Relaxed structures: TiO2

Films of TiO2 were cut with (001), (100), (110) or (101) faces. Each has the bulk's composition, and bare surfaces. The in-plane lattice was held at the bulk's, and all atoms relaxed.

The (001) surface of TiO2 (P42/mnm), 8.8 Å film, relaxed in PBEsol:
18
Lattice="4.5912 0 0 0 4.5912 0 0 0 20.351" pbc="T T F"
O 1.304 1.304 6.392
O 3.288 3.288 6.392
Ti 0 0 6.821
Ti 2.296 2.296 7.553
O 3.654 0.937 7.993
O 0.937 3.654 7.993
O 1.37 1.37 9.377
O 3.221 3.221 9.377
Ti 0 0 9.732
Ti 2.296 2.296 10.619
O 3.666 0.925 10.974
O 0.925 3.666 10.974
O 1.359 1.359 12.359
O 3.232 3.232 12.359
Ti 0 0 12.798
Ti 2.296 2.296 13.53
O 3.599 0.992 13.959
O 0.992 3.599 13.959

The (100) surface of TiO2 (P42/mnm), 9.2 Å film, relaxed in PBEsol:
12
Lattice="4.5912 0 0 0 2.939 0 0 0 21.6881" pbc="T T F"
O 2.973 1.47 6.448
Ti 2.479 0 7.427
O 1.28 1.47 8.207
O 3.665 0 8.812
Ti 0.147 1.47 9.66
O 0.934 0 10.557
O 3.229 1.47 11.131
Ti 2.443 0 12.028
O 1.369 1.47 12.876
O 3.576 0 13.481
Ti 0.184 1.47 14.261
O 0.678 0 15.24

The (110) surface of TiO2 (P42/mnm), 9.7 Å film, relaxed in PBEsol:
18
Lattice="2.939 0 0 0 6.493 0 0 0 22.0383" pbc="T T F"
O 1.47 0 6.562
Ti 0 0 7.642
O 0 2.04 7.602
O 0 4.453 7.602
Ti 1.47 3.246 7.902
O 1.47 0 9.093
O 1.47 3.246 9.736
Ti 1.47 0 11.019
O 0 1.329 11.019
Ti 0 3.246 11.019
O 0 5.164 11.019
O 1.47 3.246 12.303
O 1.47 0 12.946
Ti 1.47 3.246 14.137
Ti 0 0 14.396
O 0 2.04 14.437
O 0 4.453 14.437
O 1.47 0 15.476

The (101) surface of TiO2 (P42/mnm), 9.9 Å film, relaxed in PBEsol:
24
Lattice="4.5912 0 0 0 5.4513 0 0 0 21.9377" pbc="T T F"
O 0.983 0.744 6.535
O 1.313 3.47 6.535
Ti 2.047 2.022 7.344
Ti 0.249 4.747 7.344
O 3.209 0.392 7.975
O 3.678 3.117 7.975
O 1.373 1.892 9.018
O 0.922 4.618 9.018
Ti 2.463 0.297 9.673
Ti 4.424 3.023 9.673
O 3.707 1.505 10.5
O 3.179 4.23 10.5
O 1.412 0.336 11.438
O 0.884 3.061 11.438
Ti 0.167 1.543 12.265
Ti 2.128 4.269 12.265
O 3.218 2.674 12.919
O 3.669 5.4 12.919
O 0.913 1.449 13.962
O 1.382 4.174 13.962
Ti 2.544 2.544 14.594
Ti 4.343 5.27 14.594
O 3.278 1.096 15.403
O 3.608 3.822 15.403
